Crystal record: AsSI (P21/m)

This crystal was modelled from AsSBr (P21/m) by replacing Br by I.

We optimised the atoms and lattice with plane-wave HSE06+D3 in VASP, keeping the symmetry. We then ran RPA@r2SCAN (VASP) on the result. For comparison we relaxed it with r2SCAN+D3(BJ) (our DFT code).

Computing times, on virtual CPUs of a shared AMD EPYC server
Method | k-points | One run
HSE06+D3 (VASP) | 3×4×3 | not given
r2SCAN+D3(BJ) (our DFT code) | 4×7×4 | 45 s on 1 CPU
r2SCAN+D4 (VASP) | 4×7×4 | not given
DD-RSH-CAM (VASP) | 2×4×2 | not given
RPA@r2SCAN (VASP) | n/a | not given
One run is the wall time to compute the 6-atom cell from scratch, at fixed geometry with those k-points, plus any analysis of its bands, orbitals and charges, which differs between methods. One run of DD-RSH-CAM (VASP) leaves out the run for its permittivity. Semilocal runs correct the energies, forces and stresses of HSE06+D3 (VASP) for a coarse k-mesh, and a single run's time leaves them out. The RPA's time for a cell covers about twenty starts of its program, on the primitive cell and several k-meshes, which count as one run.

Spin-orbit coupling is left out of the properties listed below, though the crystal holds I. The formation energy's elemental references include the I2 molecule and the S8 molecule. The RPA's numerical error is about 5 meV per atom in a crystal with a clear gap and 15 in one without, or at times three times that, so it doesn't resolve smaller differences. HSE06+D3 (VASP): In tests on layered crystals, this functional mostly had a layer's own lattice within 1%, but put the layers 2 to 3% too far apart. The HSE06+D3 k-mesh is coarse, which can put its gap about 0.05 eV off.

{"space_group": "P21/m (No. 11)", "abc_angstrom": [6.786, 3.84, 6.888], "angles": [90, 93.55, 90], "sites": [["S", "2e", 0.0864, 0.25, 0.689], ["As", "2e", 0.2074, 0.75, 0.4886], ["I", "2e", 0.3686, 0.25, 0.2223]]}

Property | HSE06+D3 | r2SCAN+D3(BJ) | RPA@r2SCAN
Band gap (eV) | 1.99 | 1.54 | n/a
Formation energy (eV/atom) | n/a | −0.322 | −0.263
Volume per atom (Å³) | 29.86 | 29.46 | n/a
Harmonic-mean electron mass (m_e) | n/a | 0.272 | n/a

In HSE06+D3 the gap is indirect. PBEsol+D3(BJ) in the program GPAW disagrees on the volume per atom, giving 26.26 Å³. Local-orbital PBEsol+D3 in the program SIESTA disagrees on the formation energy, giving −0.471 eV/atom. The cohesive energies that follow leave out zero-point motion and spin-orbit coupling. Auxiliary-field quantum Monte Carlo (AFQMC, in our DFT code with VASP) gives a cohesive energy of 2.62 ± 0.08 eV/atom at the HSE06+D3 geometry, while PBEsol gives 2.98, r2SCAN gives 2.52, Hartree-Fock gives 0.49 and the RPA on Hartree-Fock's orbitals gives 2.05.

At 0 K, HSE06+D3 finds it unstable, with imaginary vibration at the zone centre (down to 79i cm⁻¹), though PBEsol+D3(BJ) in the program GPAW finds no imaginary vibration at the zone centre.